Pb3Mn2Ge4O14 (P321)

The starting structure is that of Pb3Ga2Ge4O14 (P321), with Ga replaced by Mn.

VASP relaxed the atoms and the lattice in PBE+U, with PBE PAW potentials (O, Mn_pv, Ge_d, Pb_d), a 520 eV cutoff, Gaussian smearing of 0.05 eV, U = 3.9 eV on Mn d and 3×3×5 k-points along the computed cell's own vectors. r2SCAN was run once at that geometry, with no U, from the same starting spins. The spins are collinear and spin–orbit coupling is left out, so no moment has an orbital part. An atom's moment is the part within a sphere round it, so the atoms' moments needn't add up to the cell's. In a test, such moments on V to Ni lay typically 0.2 to 0.4 μB from measured ordered moments. In a test, a search of spin orders like the one below ended with antiparallel spins for three in four known antiferromagnets, and with parallel ones for seven in eight ferromagnets.

Computing times, on virtual CPUs of a shared Intel Xeon server
Method | k-points | Work | Runs | Total CPU time
PBE+U (VASP) | 3×3×5 | 1 cell of 23 atoms, relaxed | 3 | 66 min
r2SCAN (VASP) | 3×3×5 | 1 cell of 23 atoms, fixed geometry | 1 | 43 min
A total includes any relaxation, mostly from another method's geometry, and further runs for band edges, spin states, other properties or references, whose cells and meshes can differ.

A machine-learned potential finds that the relaxed structure, once disturbed, distorts and gains about 21 meV per atom or more. The PBE+U formation energy is against the pure elements, each relaxed by the same method but with no U on Mn. It includes the fitted corrections of Wang et al. (2021) that the Materials Project uses: −0.687 eV for each O and −1.668 eV for each Mn. In a test on known compounds, such values lay typically 0.05 eV per atom from measured enthalpies, and over 0.18 in one case of ten. It doesn't show whether the crystal is stable against other compounds.

The crystal is trigonal (P321). Its 23-atom cell in fractional coordinates:
a, b, c = 8.796, 8.796, 4.859 Å; α, β, γ = 90°, 90°, 120°
O 0.6667 0.3333 0.8367
O 0.5627 0.7181 0.6699
O 0.2819 0.8446 0.6699
O 0.7971 0.9146 0.2328
O 0.1175 0.2029 0.2328
O 0.8446 0.2819 0.3301
O 0.8825 0.0854 0.7672
O 0.4373 0.1554 0.3301
O 0.7181 0.5627 0.3301
O 0.0854 0.8825 0.2328
O 0.9146 0.7971 0.7672
O 0.1554 0.4373 0.6699
O 0.3333 0.6667 0.1633
O 0.2029 0.1175 0.7672
Mn 0.6667 0.3333 0.4702
Mn 0.3333 0.6667 0.5298
Ge 0.2427 0 0.5
Ge 0 0 0
Ge 0 0.2427 0.5
Ge 0.7573 0.7573 0.5
Pb 0.5932 0 0
Pb 0 0.5932 0
Pb 0.4068 0.4068 0

Spin moments in μB, in the same order of atoms:
PBE+U: −0.07 0.01 0.01 0.00 0.00 0.01 0.00 0.01 0.01 0.00 0.00 0.01 −0.07 0.00 3.82 3.82 0.02 0.00 0.02 0.02 0.00 0.00 0.00
r2SCAN: 0.00 0.04 0.04 0.01 0.01 0.04 0.01 0.04 0.04 0.01 0.01 0.04 0.00 0.01 3.63 3.63 0.02 0.00 0.02 0.02 0.00 0.00 0.00

Property | Method and value
Net spin moment of the 23-atom cell | PBE+U gives 8.00 μB, r2SCAN gives 8.00 μB
Formation energy | PBE+U gives −1.870 eV/atom
Volume | PBE+U gives 14.16 Å³ per atom

In PBE+U the state given has parallel spins, and a gap at the computed k-points. Its spins started with sizes of 5 μB on Mn. The crystal was first relaxed from a start with parallel spins, and one other pattern of signs was then tried at that geometry. The first state is the one given. The other had antiparallel spins that cancel, and lay within 1 meV per atom of Mn of it, above or below. So small a difference leaves the true order open. The relaxation kept the symmetry of the atoms and their starting spins. Any distortions of under 0.02 Å were then averaged out.